La2BiAlO6 (C2/m)

La2BiAlO6 was modelled from La2LuAlO6 (C2/m; itself made from LaAlO3 by substitution) by replacing Lu by Bi.

Structure relaxed by r2SCAN in the program VASP. Also run on that structure: the hybrid HSE06@PBE (GPAW). Relaxed separately: LDA (VASP) and the machine-learned potential SevenNet-0.

Computing times, on virtual CPUs of a shared server
Method | k-points | One run
r2SCAN (VASP) | 6×6×6 | not given
LDA (VASP) | 6×6×6 | not given
r2SCAN+rVV10 (VASP) | 6×6×6 | not given
HSE06@PBE (GPAW) | 3×3×3 | 4.7 min on 4 CPUs
SevenNet-0 | n/a | 1.2 s on 1 CPU
One run is the wall time to compute the 10-atom cell from scratch, at fixed geometry with those k-points, plus any analysis of its bands, orbitals and charges, which differs between methods.

A machine-learned potential finds that this structure, once disturbed, distorts and gains at least 22 meV per atom. Spin-orbit coupling is left out of the properties listed below, though the crystal holds Bi. In r2SCAN, the valence edge lies off the points of symmetry and was only roughly located, which at times puts the hole mass 10% or more off.

The crystal is monoclinic, C2/m (No. 12), with a = 9.861 Å, b = 5.692 Å, c = 5.810 Å, β = 122.5°. Its sites are O 8j (0.069, 0.233, 0.350), 4i (0.778, 0, 0.161); Al 2c (0, 0, 1/2); La 4i (0.257, 0, 0.278); Bi 2b (0, 1/2, 0). La has 5 O at 2.38 to 2.49 Å; Al has 6 O at 1.90 to 2.01 Å; Bi has 6 O at 2.33 to 2.38 Å.

At 0 K, SevenNet-0 finds it unstable against strain.

Property | Method and value
Band gap (eV) | r2SCAN gives 2.76, HSE06@PBE gives 3.65, LDA gives 2.31
Formation energy (eV/atom) | r2SCAN gives −2.960, LDA gives −3.074, SevenNet-0 gives −2.722
Volume per atom (Å³) | r2SCAN gives 13.75, LDA gives 13.27, SevenNet-0 gives 14.13
Harmonic-mean electron mass (m_e) | r2SCAN gives 1.101, LDA gives 1.160
Harmonic-mean hole mass (m_e) | r2SCAN gives 1.98, LDA gives 1.98

In r2SCAN the gap is indirect; the valence edge is mainly O p; the conduction edge is mainly La d, Bi p and O p.